Relaxed structures: Mo2S3Te

In a sheet of Mo2S3Te, a fraction x of the S atoms was replaced by Se. Every composition used one cell of 12 atoms with 6 of these sites, and the atoms and the in-plane lattice relaxed.

A sheet of Mo2S3Te, relaxed in LDA (VASP):
12
Lattice="11.0076 0 0 0 3.2086 0 0 0 16.9866" pbc="T T F"
Te 6.452 1.604 6.501
S 3.585 0 6.925
S 0.888 1.604 7.02
S 9.255 0 7.066
Mo 5.44 0 8.415
Mo 2.747 1.604 8.488
Mo 8.26 1.604 8.503
Mo 0.062 0 8.592
S 6.344 1.604 9.909
S 3.675 0 10.001
S 1.001 1.604 10.097
Te 9.15 0 10.476

A sheet of Mo4SeS5Te2, relaxed in r2SCAN (VASP):
12
Lattice="11.331 0 0 0 3.2918 0 0 0 17.0012" pbc="T T F"
Te 6.584 1.646 6.529
Se 9.547 0 6.926
S 3.679 0 6.978
S 0.963 1.646 7.056
Mo 5.577 0 8.444
Mo 2.834 1.646 8.54
Mo 8.475 1.646 8.507
Mo 0.106 0 8.609
S 6.525 1.646 9.918
S 3.785 0 10.047
S 1.033 1.646 10.125
Te 9.423 0 10.445

A sheet of Mo4SeS5Te2, relaxed in PBEsol (Quantum ESPRESSO):
12
Lattice="11.1531 0 0 0 3.2453 0 0 0 17.0012" pbc="T T F"
Te 6.484 1.623 6.516
Se 9.396 0 6.914
S 3.625 0 6.973
S 0.941 1.623 7.05
Mo 5.495 0 8.451
Mo 2.791 1.623 8.539
Mo 8.342 1.623 8.504
Mo 0.098 0 8.609
S 6.425 1.623 9.93
S 3.727 0 10.051
S 1.014 1.623 10.128
Te 9.272 0 10.46

A sheet of Mo4SeS5Te2, relaxed in LDA (VASP):
12
Lattice="11.082 0 0 0 3.2254 0 0 0 17.0012" pbc="T T F"
Te 6.44 1.613 6.536
Se 9.335 0 6.91
S 3.605 0 6.979
S 0.936 1.613 7.051
Mo 5.464 0 8.457
Mo 2.773 1.613 8.539
Mo 8.291 1.613 8.502
Mo 0.093 0 8.604
S 6.39 1.613 9.934
S 3.701 0 10.049
S 1.003 1.613 10.121
Te 9.212 0 10.443

A sheet of Mo2Se2STe, relaxed in r2SCAN (VASP):
12
Lattice="11.5239 0 0 0 3.3443 0 0 0 17.0918" pbc="T T F"
Te 6.747 1.672 6.605
Se 3.727 0 6.822
Se 9.711 0 6.991
S 0.939 1.672 7.138
Mo 5.672 0 8.454
Mo 2.87 1.672 8.541
Mo 8.652 1.672 8.567
Mo 0.085 0 8.664
S 3.84 0 9.997
Se 6.621 1.672 10.094
Se 1.07 1.672 10.315
Te 9.59 0 10.485

A sheet of Mo2Se2STe, relaxed in PBEsol (Quantum ESPRESSO):
12
Lattice="11.3343 0 0 0 3.2933 0 0 0 17.0918" pbc="T T F"
Te 6.64 1.647 6.589
Se 3.671 0 6.818
Se 9.548 0 6.98
S 0.92 1.647 7.129
Mo 5.584 0 8.46
Mo 2.826 1.647 8.541
Mo 8.507 1.647 8.564
Mo 0.08 0 8.66
S 3.779 0 10.006
Se 6.512 1.647 10.107
Se 1.052 1.647 10.317
Te 9.43 0 10.501

A sheet of Mo2Se2STe, relaxed in LDA (VASP):
12
Lattice="11.2637 0 0 0 3.2735 0 0 0 17.0918" pbc="T T F"
Te 6.596 1.637 6.607
Se 3.651 0 6.825
Se 9.487 0 6.977
S 0.914 1.637 7.13
Mo 5.553 0 8.465
Mo 2.808 1.637 8.543
Mo 8.455 1.637 8.562
Mo 0.076 0 8.656
S 3.754 0 10.004
Se 6.477 1.637 10.11
Se 1.04 1.637 10.31
Te 9.37 0 10.483

A sheet of Mo4Se5STe2, relaxed in r2SCAN (VASP):
12
Lattice="11.5983 0 0 0 3.3615 0 0 0 17.122" pbc="T T F"
Te 6.784 1.681 6.608
Se 3.754 0 6.884
Se 9.776 0 6.969
S 0.948 1.681 7.135
Mo 5.739 0 8.469
Mo 8.717 1.681 8.542
Mo 0.073 0 8.647
Mo 2.862 1.681 8.569
Se 6.707 1.681 10.088
Se 3.873 0 10.181
Se 1.028 1.681 10.305
Te 9.649 0 10.457

A sheet of Mo4Se5STe2, relaxed in PBEsol (Quantum ESPRESSO):
12
Lattice="11.4058 0 0 0 3.3088 0 0 0 17.122" pbc="T T F"
Te 6.674 1.654 6.593
Se 3.697 0 6.876
Se 9.61 0 6.96
S 0.929 1.654 7.127
Mo 5.646 0 8.475
Mo 8.569 1.654 8.541
Mo 0.069 0 8.644
Mo 2.82 1.654 8.566
Se 6.594 1.654 10.102
Se 3.811 0 10.188
Se 1.013 1.654 10.308
Te 9.486 0 10.475

A sheet of Mo4Se5STe2, relaxed in LDA (VASP):
12
Lattice="11.3348 0 0 0 3.2888 0 0 0 17.122" pbc="T T F"
Te 6.63 1.644 6.612
Se 3.677 0 6.882
Se 9.548 0 6.957
S 0.924 1.644 7.128
Mo 5.615 0 8.48
Mo 8.516 1.644 8.54
Mo 0.065 0 8.639
Mo 2.802 1.644 8.567
Se 6.558 1.644 10.105
Se 3.786 0 10.187
Se 1.002 1.644 10.301
Te 9.427 0 10.457

A sheet of Mo2Se3Te, relaxed in r2SCAN (VASP):
12
Lattice="11.6697 0 0 0 3.3785 0 0 0 17.1522" pbc="T T F"
Te 6.821 1.689 6.668
Se 3.824 0 6.916
Se 9.789 0 7.013
Se 0.957 1.689 6.98
Mo 5.782 0 8.525
Mo 0.05 0 8.649
Mo 2.911 1.689 8.58
Mo 8.757 1.689 8.592
Se 6.748 1.689 10.143
Se 3.89 0 10.207
Se 1.034 1.689 10.273
Te 9.717 0 10.491

A sheet of Mo2Se3Te, relaxed in PBEsol (Quantum ESPRESSO):
12
Lattice="11.4749 0 0 0 3.3236 0 0 0 17.1522" pbc="T T F"
Te 6.709 1.662 6.651
Se 3.762 0 6.908
Se 9.624 0 7.003
Se 0.939 1.662 6.973
Mo 5.687 0 8.529
Mo 0.047 0 8.649
Mo 2.864 1.662 8.579
Mo 8.608 1.662 8.589
Se 3.826 0 10.214
Se 6.635 1.662 10.154
Se 1.018 1.662 10.28
Te 9.553 0 10.508

A sheet of Mo2Se3Te, relaxed in LDA (VASP):
12
Lattice="11.4047 0 0 0 3.3037 0 0 0 17.1522" pbc="T T F"
Te 6.666 1.652 6.669
Se 3.742 0 6.914
Se 9.563 0 7
Se 0.933 1.652 6.974
Mo 5.656 0 8.534
Mo 0.044 0 8.645
Mo 2.846 1.652 8.58
Mo 8.556 1.652 8.588
Se 3.802 0 10.212
Se 6.599 1.652 10.157
Se 1.007 1.652 10.274
Te 9.494 0 10.49
